Relaxed structures: MoAl5

In MoAl5, every Mo atom was replaced by Nb, Ta or W. Each began in the structure of MoAl5, and the atoms and the lattice relaxed within its symmetry.

MoAl5 (P6322), relaxed in AM05 (ABINIT):
{"group": "P6_322", "cell": {"a": 4.874, "c": 8.827}, "sites": [["Al", "2b", 0, 0, 0.25], ["Al", "2d", "1/3", "2/3", 0.75], ["Al", "6g", 0, 0.3382, 0.5], ["Mo", "2c", "1/3", "2/3", 0.25]]}

NbAl5 (P6322), relaxed in r2SCAN (VASP):
{"group": "P6_322", "cell": {"a": 4.971, "c": 8.958}, "sites": [["Al", "2b", 0, 0, 0.25], ["Al", "2d", "1/3", "2/3", 0.75], ["Al", "6g", 0, 0.3342, 0.5], ["Nb", "2c", "1/3", "2/3", 0.25]]}

NbAl5 (P6322), relaxed in AM05 (ABINIT):
{"group": "P6_322", "cell": {"a": 4.968, "c": 8.973}, "sites": [["Al", "2b", 0, 0, 0.25], ["Al", "2d", "1/3", "2/3", 0.75], ["Al", "6g", 0, 0.3352, 0.5], ["Nb", "2c", "1/3", "2/3", 0.25]]}

NbAl5 (P6322), relaxed in rSCAN (VASP):
{"group": "P6_322", "cell": {"a": 4.982, "c": 8.934}, "sites": [["Al", "2b", 0, 0, 0.25], ["Al", "2d", "1/3", "2/3", 0.75], ["Al", "6g", 0, 0.3352, 0.5], ["Nb", "2c", "1/3", "2/3", 0.25]]}

TaAl5 (P6322), relaxed in r2SCAN (VASP):
{"group": "P6_322", "cell": {"a": 4.971, "c": 8.921}, "sites": [["Al", "2b", 0, 0, 0.25], ["Al", "2d", "1/3", "2/3", 0.75], ["Al", "6g", 0, 0.3361, 0.5], ["Ta", "2c", "1/3", "2/3", 0.25]]}
